MgHfTe2 (P63/mmc)

MgHfTe2 was derived from MgZrSe2 (P63/mmc) by replacing Se by Te, then replacing Zr by Hf.

r2SCAN: meta-GGA DFT (VASP), gave the structure
PBEsol: plane-wave DFT (VASP), relaxed for itself
PET-OMat-S: machine-learned potential, relaxed for itself
mBEEF: meta-GGA DFT (VASP), relaxed for itself

Computing times, on virtual CPUs of a shared Intel Xeon server
Method | k-points | One run
r2SCAN (VASP) | 11×11×3 | 5.2 min on 1 CPU
PBEsol (VASP) | 11×11×3 | 2.2 min on 1 CPU
r2SCAN+rVV10 (VASP) | 11×11×3 | 4.7 min on 8 CPUs
mBEEF (VASP) | 11×11×3 | 2.1 min on 2 CPUs
HSE06 (VASP) | 12×12×4 | 37 min on 16 CPUs
PET-OMat-S | n/a | under 1 s on 1 CPU
One run is the wall time to compute the 8-atom cell from scratch, at fixed geometry with those k-points, plus any analysis of its bands, orbitals and charges, which differs between methods. HSE06 (VASP) takes its exact exchange from every second k-point along each axis.

mBEEF is a meta-GGA that was fitted to molecules, solids and adsorption together. The density of states is a broadened average over interpolated bands, and can be 20% or more from the value at the Fermi level itself.

The crystal is hexagonal (P63/mmc). Its primitive cell in extended XYZ format, in Å:
8
Lattice="4.0233 0 0 -2.0116 3.4842 0 0 0 14.1721" pbc="T T T"
Mg 0 0 0
Mg 0 0 7.086
Te 0 2.323 1.762
Te 2.012 1.161 12.41
Te 2.012 1.161 8.848
Te 0 2.323 5.324
Hf 0 0 3.543
Hf 0 0 10.629

Property | r2SCAN | PBEsol | PET-OMat-S | mBEEF
Formation energy (eV/atom) | −0.771 | −0.691 | −0.653 | −0.701
Volume per atom (Å³) | 24.83 | 24.31 | 24.93 | 24.37
Bulk modulus (GPa) | 71 | 70 | 66 | n/a
Density of states at E_F (states/eV per atom) | 0.03 | 0.07 | n/a | 0.03
Shear modulus (GPa) | 38 | 35 | 34 | n/a
Debye temperature from elasticity (K) | 252 | 242 | 239 | n/a
Highest phonon at Γ (cm⁻¹) | n/a | 277 | 243 | n/a

It has no band gap in r2SCAN. It has none in HSE06 either.

At 0 K, PBEsol finds no imaginary vibration at the zone centre.